Crystal record: Zr2SnPt (Amm2)

This crystal was modelled from ZrSi (Cmcm) by replacing Si by Sn, then making a 1 + 1 superlattice of Sn and Pt (001) planes.

Method
PBEsol: plane-wave DFT (our DFT code), gave the structure
HSE06: hybrid DFT (our DFT code), at the PBEsol geometry
MACE-MPA-0: machine-learned potential, relaxed for itself
HSE12s: hybrid DFT (our DFT code), at the PBEsol geometry

Computing times, on virtual CPUs of a shared AMD EPYC server
Method | k-points | One run
PBEsol (our DFT code) | 9×8×9 | 44 s on 1 CPU
r2SCAN (VASP) | 9×8×9 | not given
HSE06 (our DFT code) | 9×8×9 | 94 s on 6 CPUs
HSE12s (our DFT code) | 9×8×9 | 92 s on 6 CPUs
MACE-MPA-0 | n/a | under 1 s on 1 CPU
One run is the wall time to compute the 4-atom cell from scratch, at fixed geometry with those k-points, plus any analysis of its bands, orbitals and charges, which differs between methods.

A machine-learned potential finds that this structure, once disturbed, distorts and gains at least 28 meV per atom. HSE06 tends to make a metal's bands too wide and its moments too large, so a GGA is often nearer to measurement. HSE12s tends to make a metal's bands too wide and its moments too large, so a GGA is often nearer to measurement. HSE12s is a refit of the screened hybrid HSE06, with more exact exchange of half the range. The density of states is a broadened average over interpolated bands, and can be 20% or more from the value at the Fermi level itself.

Structure
The crystal is orthorhombic (Amm2). Its primitive cell in JSON:
{"lattice_angstrom": [[-1.292, 3.4819, 0.0], [0.0, 0.0, 4.1591], [5.6379, 0.1114, 0.0]], "species": ["Pt", "Sn", "Zr", "Zr"], "fractional": [[0.5885, 0.25, 0.1769], [0.4197, 0.75, 0.8394], [0.8448, 0.25, 0.6896], [0.147, 0.75, 0.2941]]}

Properties
Formation energy (eV/atom): PBEsol gives −0.734, MACE-MPA-0 gives −0.726
Volume per atom (Å³): PBEsol gives 20.56, MACE-MPA-0 gives 21.43
Bulk modulus (GPa): PBEsol gives 133, MACE-MPA-0 gives 114
Density of states within 0.4 eV of E_F (states/eV per atom): PBEsol gives 0.94, HSE06 gives 0.75, HSE12s gives 0.77
Shear modulus (GPa): PBEsol gives 45, MACE-MPA-0 gives 40
Debye temperature from elasticity (K): PBEsol gives 259, MACE-MPA-0 gives 247

It has no band gap in PBEsol, and the states at the Fermi level are mainly Zr d. It has none in HSE06 or HSE12s either.

Stability
At 0 K, PBEsol finds no imaginary vibration at the zone centre, though MACE-MPA-0 finds it unstable, with imaginary vibration in a supercell of 32 atoms (down to 50i cm⁻¹).